Crystal record: Au8WSSe6 (P3m1)

This crystal was built from In8TeSSe6 (P3m1; itself made from InSe by substitution) by replacing Te by W, then replacing In by Au.

Method
The DFT code relaxed the cell in rVV10, with the DFT code's soft PAW datasets, plane waves to 420 eV, Gaussian smearing of 0.1 eV.

Computing times, on virtual CPUs of a shared Intel Xeon (Granite Rapids) server
Method | k-points | One run
rVV10 | 10×10×1 | 2.9 min on 2 CPUs
r2SCAN | 10×10×1 | 4.5 min on 1 CPU
One run is the wall time to compute the 16-atom cell from scratch, at fixed geometry with those k-points, plus any analysis of its bands, orbitals and charges, which differs between methods.

An atom moved by 1.8 Å as the cell relaxed, so its bonds may not be those that it was built with. The cell's proportions changed by 32% as it relaxed. A machine-learned potential finds that this structure, once disturbed, distorts and gains at least 173 meV per atom. The formation energy's elemental references include the S8 molecule. The density of states is a broadened average over interpolated bands, and can be 20% or more from the value at the Fermi level itself. The geometry comes from the rVV10 functional, which tends to make lattice constants too large, by up to about 3%.

Structure
The crystal is trigonal (P3m1). Its primitive cell in POSCAR format:
Au8WSSe6
1.0
4.224 0 0
-2.112 3.658 0
0 0 25.9636
S Se Au W
1 6 8 1
Direct
0.6667 0.3333 0.4102
0.6667 0.3333 0.264
0 0 0.1217
0.6667 0.3333 0.8294
0 0 0.5395
0 0 0.6964
0.6667 0.3333 0.9576
0.6667 0.3333 0.1613
0 0 0.4384
0 0 0.3334
0.6667 0.3333 0.0522
0.6667 0.3333 0.6727
0 0 0.9315
0 0 0.8013
0.6667 0.3333 0.5635
0 0 0.227

Stability
In rVV10 it is unstable against its elements.

Properties
Method | Formation energy (eV/atom) | Volume per atom (Å³) | Density of states within 0.4 eV of E_F (states/eV per atom)
rVV10 | 0.330 | 25.07 | 0.71

It has no band gap in rVV10, and the states at the Fermi level are mainly Se p, W d and Au d.